Crystal record: SrRu2Se6 (P-31m)

SrRu2Se6 was built from SrRu2O6 (P-31m) by replacing O by Se.

Method
r2SCAN: meta-GGA DFT (VASP), gave the structure
PBEsol: plane-wave DFT (VASP), relaxed for itself
MACE-MPA-0: machine-learned potential, relaxed for itself
LAK: meta-GGA DFT (VASP), relaxed for itself

Computing times, on virtual CPUs of a shared Intel Xeon server
Method | k-points | One run
r2SCAN (VASP) | 6×6×5 | not given
PBEsol (VASP) | 6×6×5 | not given
LAK (VASP) | 6×6×5 | not given
MACE-MPA-0 | n/a | under 1 s on 1 CPU
PBEsol+DMFT (w2dynamics) | 8×6×6 | 6.6 min on 8 CPUs
One run is the wall time to compute the 9-atom cell from scratch, at fixed geometry with those k-points, plus any analysis of its bands, orbitals and charges, which differs between methods. DMFT's k-points and times are for primitive cells, which can have fewer atoms, and one run covers its bands and all the iterations of its loop.

The cell's proportions changed by 36% as it relaxed. Optical values are for the mean permittivity over polarisations, from direct transitions, broadened by 0.1 eV or more, and lack excitons, local fields and phonons. They have a k-mesh of their own (8×8×8), which can leave them a few per cent off. In tests on known crystals, the index and extinction at 193 nm were typically 0.1 off, and at times 0.6. The density of states is a broadened average over interpolated bands, and can be 20% or more from the value at the Fermi level itself.

Structure
The crystal is trigonal (P-31m). Its primitive cell in extended XYZ format, in Å:
9
Lattice="6.9134 0 0 -3.4567 5.9871 0 0 0 4.9658" pbc="T T T"
Se 2.749 0 1.138
Se 4.165 0 3.828
Se -1.374 2.381 1.138
Se -2.082 3.607 3.828
Se 2.082 3.607 1.138
Se 1.374 2.381 3.828
Sr 0 0 0
Ru 0 3.991 2.483
Ru 3.457 1.996 2.483

Properties
Property | r2SCAN | PBEsol | MACE-MPA-0 | LAK
Formation energy (eV/atom) | −0.573 | −0.494 | −0.529 | −0.546
Volume per atom (Å³) | 22.84 | 22.17 | 23.78 | 23.82
Reflectance at 589 nm (%) | 43.4 | 45.5 | n/a | n/a
Refractive index at 589 nm | 3.67 | 3.45 | n/a | n/a
Extinction coefficient at 193 nm | 1.40 | 1.56 | n/a | n/a
Bulk modulus (GPa) | n/a | 80 | 61 | n/a
Density of states at E_F (states/eV per atom) | 0.32 | 0.37 | n/a | 0.25
Shear modulus (GPa) | n/a | 34 | 23 | n/a

It has no band gap in r2SCAN, and the states at the Fermi level are mainly Ru d and Se p. Dynamical mean-field theory (PBEsol+DMFT in w2dynamics; U = 4.8 eV and J = 0.62 eV on Ru d; a static U of 3 eV on Se p) describes the paramagnet at 600 K. Such results depend on U and J, and some true Mott insulators stay metals. The paramagnet is a Fermi liquid. It has a mass enhancement of 1.1 and no large unscreened d moment.

Stability
At 0 K, PBEsol finds it unstable, with imaginary vibration at the zone centre (down to 63i cm⁻¹).